Crystal record: CaAlYZn (P4mm)

This crystal was derived from CaMgYZn (P4mm) by replacing Mg by Al.

The geometry is from r2SCAN (our DFT code, 500 eV cutoff) under symmetry constraints. Values from PBEsol (our DFT code) follow a separate relaxation.

Computing times, on virtual CPUs of a shared AMD EPYC server
Method | k-points | One run
r2SCAN (our DFT code) | 10×10×5 | 38 s on 1 CPU
PBEsol (our DFT code) | 10×10×5 | 14 s on 1 CPU
LAK (VASP) | 10×10×5 | not given
HSE06 (our DFT code) | 8×8×4 | 54 s on 2 CPUs
One run is the wall time to compute the 4-atom cell from scratch, at fixed geometry with those k-points, plus any analysis of its bands, orbitals and charges, which differs between methods.

The plasma energy is the unscreened one, from the bands' slopes on the Fermi surface, which was sampled on a fine grid of its own, and not on the k-mesh. It is not the plasmon's energy, which is shifted by transitions between bands. Among metals that have been measured, Drude fits to optical data mostly come within 10% of such values for simple and noble metals. They are up to about 40% lower for transition metals and their compounds, and lower still for strongly correlated ones. The mean over directions is a root mean square. The product ρλ of resistivity and mean free path follows from the Fermi surface alone, which was sampled on a fine grid of its own, and not on the k-mesh. It assumes one mean free path λ for all electrons, and gives neither ρ nor λ by itself. The smaller it is, the less resistivity a thin film's or wire's surfaces add. As a guide to real films it is rough: among metals that have been measured, fits to resistivity against thickness match it for some, and are larger for most, at times tenfold. The mean over directions is a harmonic one, and can be far from the value in any one direction: here the values in the basal plane and along c differ by a factor of up to 1.6.

data_CaAlYZn
_symmetry_space_group_name_H-M 'P4mm'
_symmetry_Int_Tables_number 99
_cell_length_a 3.608
_cell_length_b 3.608
_cell_length_c 7.397
_cell_angle_alpha 90
_cell_angle_beta 90
_cell_angle_gamma 90
loop_
_atom_site_label
_atom_site_fract_x
_atom_site_fract_y
_atom_site_fract_z
Al1 0.5 0.5 0.7139
Ca1 0 0 0.984
Zn1 0.5 0.5 0.2399
Y1 0 0 0.4668

At 0 K, PBEsol finds an imaginary vibration in a supercell of 128 atoms, which may only come from too few k-points, though PBEsol in the program VASP finds no imaginary vibration at the zone centre.

Formation energy (eV/atom): r2SCAN gives −0.335, PBEsol gives −0.305
Volume per atom (Å³): r2SCAN gives 24.07, PBEsol gives 23.24
Drude plasma energy (mean over directions), in eV: r2SCAN gives 3.83, PBEsol gives 3.52
Resistivity times mean free path, ρλ (mean over directions), in 10⁻¹⁶ Ω m²: r2SCAN gives 18.3, PBEsol gives 19.2

It has no band gap in r2SCAN. It has none in HSE06 either.